Relaxed structures: Hf6PtAl2

Biaxial strain was applied to Hf6PtAl2 in the (11-20) plane. Positive strain is tensile. The atoms and the rest of the lattice relaxed, so that the only stress is the imposed one.

Hf6PtAl2 (P-62m), relaxed in rMS-RPBEl (VASP):
{"group": "P-62m", "cell": {"a": 7.913, "c": 3.324}, "sites": [["Al", "2d", "1/3", "2/3", 0.5], ["Hf", "3f", 0, 0.6023, 0], ["Hf", "3g", 0, 0.2671, 0.5], ["Pt", "1a", 0, 0, 0]]}

Hf6PtAl2 (P-62m), relaxed in r2SCAN+SOC (our DFT code):
{"group": "P-62m", "cell": {"a": 7.908, "c": 3.337}, "sites": [["Al", "2d", "1/3", "2/3", 0.5], ["Hf", "3f", 0, 0.6017, 0], ["Hf", "3g", 0, 0.2669, 0.5], ["Pt", "1a", 0, 0, 0]]}

Hf6PtAl2 (P-62m), relaxed in HISS (our DFT code):
{"group": "P-62m", "cell": {"a": 7.923, "c": 3.349}, "sites": [["Al", "2d", "1/3", "2/3", 0.5], ["Hf", "3f", 0, 0.6018, 0], ["Hf", "3g", 0, 0.2657, 0.5], ["Pt", "1a", 0, 0, 0]]}

Hf6PtAl2 (P-62m), -1% biaxial strain in the (11-20) plane, relaxed in r2SCAN (our DFT code):
{"group": "Amm2", "cell": {"a": 3.305, "b": 13.575, "c": 7.98}, "sites": [["Al", "4e", 0.5, 0.1672, 0.5004], ["Hf", "2a", 0, 0, 0.3986], ["Hf", "2b", 0.5, 0, 0.7309], ["Hf", "4d", 0, 0.1992, 0.8007], ["Hf", "4e", 0.5, 0.1333, 0.1354], ["Pt", "2a", 0, 0, 0.9974]]}

Hf6PtAl2 (P-62m), -1% biaxial strain in the (11-20) plane, relaxed in PBEsol (our DFT code):
{"group": "Amm2", "cell": {"a": 3.271, "b": 13.493, "c": 7.935}, "sites": [["Al", "4e", 0.5, 0.1673, 0.5003], ["Hf", "2a", 0, 0, 0.3976], ["Hf", "2b", 0.5, 0, 0.7293], ["Hf", "4d", 0, 0.1986, 0.8012], ["Hf", "4e", 0.5, 0.1342, 0.1364], ["Pt", "2a", 0, 0, 0.9975]]}

Hf6PtAl2 (P-62m), -1% biaxial strain in the (11-20) plane, relaxed in rMS-RPBEl (VASP):
{"group": "Amm2", "cell": {"a": 3.291, "b": 13.569, "c": 7.977}, "sites": [["Al", "4e", 0.5, 0.1673, 0.5003], ["Hf", "2a", 0, 0, 0.3974], ["Hf", "2b", 0.5, 0, 0.731], ["Hf", "4d", 0, 0.1985, 0.8013], ["Hf", "4e", 0.5, 0.1334, 0.1354], ["Pt", "2a", 0, 0, 0.9975]]}

Hf6PtAl2 (P-62m), -1% biaxial strain in the (11-20) plane, relaxed in HSE06 (our DFT code):
{"group": "Amm2", "cell": {"a": 3.314, "b": 13.614, "c": 8.002}, "sites": [["Al", "4e", 0.5, 0.1673, 0.5005], ["Hf", "2a", 0, 0, 0.3982], ["Hf", "2b", 0.5, 0, 0.7314], ["Hf", "4d", 0, 0.199, 0.801], ["Hf", "4e", 0.5, 0.1329, 0.1352], ["Pt", "2a", 0, 0, 0.9971]]}

Hf6PtAl2 (P-62m), -1% biaxial strain in the (11-20) plane, relaxed in HISS (our DFT code):
{"group": "Amm2", "cell": {"a": 3.314, "b": 13.588, "c": 7.99}, "sites": [["Al", "4e", 0.5, 0.1672, 0.5006], ["Hf", "2a", 0, 0, 0.3978], ["Hf", "2b", 0.5, 0, 0.732], ["Hf", "4d", 0, 0.1989, 0.8012], ["Hf", "4e", 0.5, 0.1325, 0.1349], ["Pt", "2a", 0, 0, 0.9968]]}

Hf6PtAl2 (P-62m), -2% biaxial strain in the (11-20) plane, relaxed in r2SCAN (our DFT code):
{"group": "Amm2", "cell": {"a": 3.271, "b": 13.438, "c": 8.046}, "sites": [["Al", "4e", 0.5, 0.1678, 0.5008], ["Hf", "2a", 0, 0, 0.3983], ["Hf", "2b", 0.5, 0, 0.7289], ["Hf", "4d", 0, 0.1989, 0.8009], ["Hf", "4e", 0.5, 0.133, 0.1372], ["Pt", "2a", 0, 0, 0.9949]]}

Hf6PtAl2 (P-62m), -2% biaxial strain in the (11-20) plane, relaxed in PBEsol (our DFT code):
{"group": "Amm2", "cell": {"a": 3.238, "b": 13.357, "c": 8.004}, "sites": [["Al", "4e", 0.5, 0.168, 0.5007], ["Hf", "2a", 0, 0, 0.3972], ["Hf", "2b", 0.5, 0, 0.7272], ["Hf", "4d", 0, 0.1983, 0.8013], ["Hf", "4e", 0.5, 0.1339, 0.1382], ["Pt", "2a", 0, 0, 0.995]]}

Hf6PtAl2 (P-62m), -2% biaxial strain in the (11-20) plane, relaxed in rMS-RPBEl (VASP):
{"group": "Amm2", "cell": {"a": 3.258, "b": 13.432, "c": 8.045}, "sites": [["Al", "4e", 0.5, 0.1679, 0.5008], ["Hf", "2a", 0, 0, 0.3971], ["Hf", "2b", 0.5, 0, 0.729], ["Hf", "4d", 0, 0.1982, 0.8015], ["Hf", "4e", 0.5, 0.1331, 0.1372], ["Pt", "2a", 0, 0, 0.9951]]}

Hf6PtAl2 (P-62m), -2% biaxial strain in the (11-20) plane, relaxed in HSE06 (our DFT code):
{"group": "Amm2", "cell": {"a": 3.28, "b": 13.476, "c": 8.068}, "sites": [["Al", "4e", 0.5, 0.1679, 0.501], ["Hf", "2a", 0, 0, 0.3979], ["Hf", "2b", 0.5, 0, 0.7293], ["Hf", "4d", 0, 0.1988, 0.8013], ["Hf", "4e", 0.5, 0.1325, 0.137], ["Pt", "2a", 0, 0, 0.9943]]}

Hf6PtAl2 (P-62m), -2% biaxial strain in the (11-20) plane, relaxed in HISS (our DFT code):
{"group": "Amm2", "cell": {"a": 3.281, "b": 13.451, "c": 8.055}, "sites": [["Al", "4e", 0.5, 0.1679, 0.5012], ["Hf", "2a", 0, 0, 0.3976], ["Hf", "2b", 0.5, 0, 0.7298], ["Hf", "4d", 0, 0.1988, 0.8015], ["Hf", "4e", 0.5, 0.1321, 0.1367], ["Pt", "2a", 0, 0, 0.9939]]}

Hf6PtAl2 (P-62m), -3% biaxial strain in the (11-20) plane, relaxed in r2SCAN (our DFT code):
{"group": "Amm2", "cell": {"a": 3.238, "b": 13.301, "c": 8.116}, "sites": [["Al", "4e", 0.5, 0.1684, 0.5014], ["Hf", "2a", 0, 0, 0.3979], ["Hf", "2b", 0.5, 0, 0.7268], ["Hf", "4d", 0, 0.1987, 0.8011], ["Hf", "4e", 0.5, 0.1328, 0.1389], ["Pt", "2a", 0, 0, 0.9925]]}

Hf6PtAl2 (P-62m), -3% biaxial strain in the (11-20) plane, relaxed in PBEsol (our DFT code):
{"group": "Amm2", "cell": {"a": 3.205, "b": 13.221, "c": 8.076}, "sites": [["Al", "4e", 0.5, 0.1686, 0.5012], ["Hf", "2a", 0, 0, 0.3968], ["Hf", "2b", 0.5, 0, 0.7251], ["Hf", "4d", 0, 0.198, 0.8015], ["Hf", "4e", 0.5, 0.1336, 0.14], ["Pt", "2a", 0, 0, 0.9925]]}

Hf6PtAl2 (P-62m), -3% biaxial strain in the (11-20) plane, relaxed in rMS-RPBEl (VASP):
{"group": "Amm2", "cell": {"a": 3.225, "b": 13.295, "c": 8.115}, "sites": [["Al", "4e", 0.5, 0.1685, 0.5013], ["Hf", "2a", 0, 0, 0.3966], ["Hf", "2b", 0.5, 0, 0.7269], ["Hf", "4d", 0, 0.198, 0.8017], ["Hf", "4e", 0.5, 0.1329, 0.1389], ["Pt", "2a", 0, 0, 0.9927]]}

Hf6PtAl2 (P-62m), -3% biaxial strain in the (11-20) plane, relaxed in r2SCAN+SOC (our DFT code):
{"group": "Amm2", "cell": {"a": 3.236, "b": 13.286, "c": 8.106}, "sites": [["Al", "4e", 0.5, 0.1684, 0.5014], ["Hf", "2a", 0, 0, 0.3973], ["Hf", "2b", 0.5, 0, 0.7269], ["Hf", "4d", 0, 0.1985, 0.8015], ["Hf", "4e", 0.5, 0.1327, 0.1388], ["Pt", "2a", 0, 0, 0.9923]]}

Hf6PtAl2 (P-62m), -3% biaxial strain in the (11-20) plane, relaxed in HSE06 (our DFT code):
{"group": "Amm2", "cell": {"a": 3.247, "b": 13.339, "c": 8.137}, "sites": [["Al", "4e", 0.5, 0.1684, 0.5017], ["Hf", "2a", 0, 0, 0.3974], ["Hf", "2b", 0.5, 0, 0.7271], ["Hf", "4d", 0, 0.1987, 0.8016], ["Hf", "4e", 0.5, 0.1322, 0.1386], ["Pt", "2a", 0, 0, 0.9916]]}

Hf6PtAl2 (P-62m), -3% biaxial strain in the (11-20) plane, relaxed in HISS (our DFT code):
{"group": "Amm2", "cell": {"a": 3.247, "b": 13.313, "c": 8.122}, "sites": [["Al", "4e", 0.5, 0.1684, 0.502], ["Hf", "2a", 0, 0, 0.3971], ["Hf", "2b", 0.5, 0, 0.7276], ["Hf", "4d", 0, 0.1987, 0.8018], ["Hf", "4e", 0.5, 0.1318, 0.1382], ["Pt", "2a", 0, 0, 0.9911]]}

Hf6PtAl2 (P-62m), -3% biaxial strain in the (11-20) plane, relaxed in vdW-DF-cx (SIESTA):
{"group": "Amm2", "cell": {"a": 3.213, "b": 13.261, "c": 8.107}, "sites": [["Al", "4e", 0.5, 0.1687, 0.5014], ["Hf", "2a", 0, 0, 0.3961], ["Hf", "2b", 0.5, 0, 0.7245], ["Hf", "4d", 0, 0.1977, 0.8019], ["Hf", "4e", 0.5, 0.1337, 0.1403], ["Pt", "2a", 0, 0, 0.9923]]}

Hf6PtAl2 (P-62m), -3% biaxial strain in the (11-20) plane, other dimensions held, relaxed in r2SCAN (our DFT code):
{"group": "Amm2", "cell": {"a": 3.238, "b": 13.301, "c": 7.917}, "sites": [["Al", "4e", 0.5, 0.1677, 0.5006], ["Hf", "2a", 0, 0, 0.3979], ["Hf", "2b", 0.5, 0, 0.7276], ["Hf", "4d", 0, 0.1987, 0.8011], ["Hf", "4e", 0.5, 0.1341, 0.1377], ["Pt", "2a", 0, 0, 0.9958]]}

Hf6PtAl2 (P-62m), -3% biaxial strain in the (11-20) plane, other dimensions held, relaxed in PBEsol (our DFT code):
{"group": "Amm2", "cell": {"a": 3.205, "b": 13.221, "c": 7.869}, "sites": [["Al", "4e", 0.5, 0.1678, 0.5005], ["Hf", "2a", 0, 0, 0.3967], ["Hf", "2b", 0.5, 0, 0.726], ["Hf", "4d", 0, 0.198, 0.8016], ["Hf", "4e", 0.5, 0.135, 0.1387], ["Pt", "2a", 0, 0, 0.9958]]}

Hf6PtAl2 (P-62m), -3% biaxial strain in the (11-20) plane, other dimensions held, relaxed in rMS-RPBEl (VASP):
{"group": "Amm2", "cell": {"a": 3.225, "b": 13.295, "c": 7.913}, "sites": [["Al", "4e", 0.5, 0.1677, 0.5005], ["Hf", "2a", 0, 0, 0.3966], ["Hf", "2b", 0.5, 0, 0.7276], ["Hf", "4d", 0, 0.198, 0.8017], ["Hf", "4e", 0.5, 0.1342, 0.1378], ["Pt", "2a", 0, 0, 0.9958]]}

Hf6PtAl2 (P-62m), -3% biaxial strain in the (11-20) plane, other dimensions held, relaxed in HSE06 (our DFT code):
{"group": "Amm2", "cell": {"a": 3.247, "b": 13.339, "c": 7.939}, "sites": [["Al", "4e", 0.5, 0.1677, 0.5007], ["Hf", "2a", 0, 0, 0.3975], ["Hf", "2b", 0.5, 0, 0.7281], ["Hf", "4d", 0, 0.1986, 0.8015], ["Hf", "4e", 0.5, 0.1336, 0.1374], ["Pt", "2a", 0, 0, 0.9953]]}

Hf6PtAl2 (P-62m), -3% biaxial strain in the (11-20) plane, other dimensions held, relaxed in HISS (our DFT code):
{"group": "Amm2", "cell": {"a": 3.247, "b": 13.313, "c": 7.924}, "sites": [["Al", "4e", 0.5, 0.1676, 0.5009], ["Hf", "2a", 0, 0, 0.3972], ["Hf", "2b", 0.5, 0, 0.7286], ["Hf", "4d", 0, 0.1986, 0.8016], ["Hf", "4e", 0.5, 0.1332, 0.1371], ["Pt", "2a", 0, 0, 0.995]]}
